Orthorhombic Mg2H2GeO5 from first principles

Mg2H2GeO5 was modelled from Mg2H2SiO5 (Imm2; itself made from H2Zn2SiO5 by substitution) by replacing Si by Ge.

Method
We optimised the atoms and lattice with plane-wave PBEsol in VASP, keeping the symmetry. We then ran the hybrid PBE0@PBE (GPAW) and TPSS (VASP) on the result. For comparison we relaxed it with the machine-learned potential MACE-MPA-0.

Computing times, on virtual CPUs of a shared server
Method | k-points | One run
PBEsol (VASP) | 5×5×5 | not given
TPSS (VASP) | 5×5×5 | not given
PBE0@PBE (GPAW) | 3×3×3 | 7.5 min on 6 CPUs
MACE-MPA-0 | n/a | under 1 s on 1 CPU
One run is the wall time to compute the 20-atom cell from scratch, at fixed geometry with those k-points, plus any analysis of its bands, orbitals and charges, which differs between methods.

In PBEsol, the valence edge lies off the points of symmetry and was only roughly located, which at times puts the hole mass 10% or more off.

Structure
Orthorhombic, Imm2 (No. 44), with a = 8.717 Å, b = 10.949 Å, c = 5.160 Å
H 4c (0.120, 0, 0.668), 4c (0.087, 0, 0.171)
O 8e (0.333, 0.2131, 0.137), 4d (0, 0.3431, 0.169), 4c (0.196, 0, 0.528), 2b (1/2, 0, 0.145), 2a (0, 0, 0.049)
Mg 8e (0.298, 0.1586, 0.494)
Ge 4d (0, 0.3504, 0.507)

Mg has 4 O at 1.95 to 1.98 Å; Ge has 4 O at 1.74 to 1.79 Å.

Properties
Property | Method and value
Band gap (eV) | PBEsol gives 3.68, PBE0@PBE gives 6.33, TPSS gives 4.02
Formation energy (eV/atom) | PBEsol gives −1.980, MACE-MPA-0 gives −2.076
Volume per atom (Å³) | PBEsol gives 12.31, MACE-MPA-0 gives 12.81
Bulk modulus (GPa) | MACE-MPA-0 gives 59
Harmonic-mean electron mass (m_e) | PBEsol gives 0.438, TPSS gives 0.451
Harmonic-mean hole mass (m_e) | PBEsol gives 5.83, TPSS gives 5.93

In PBEsol the gap is indirect; the valence edge is mainly O p; the conduction edge is mainly O s and Ge s.

Stability
At 0 K, MACE-MPA-0 finds no imaginary vibration at the zone centre.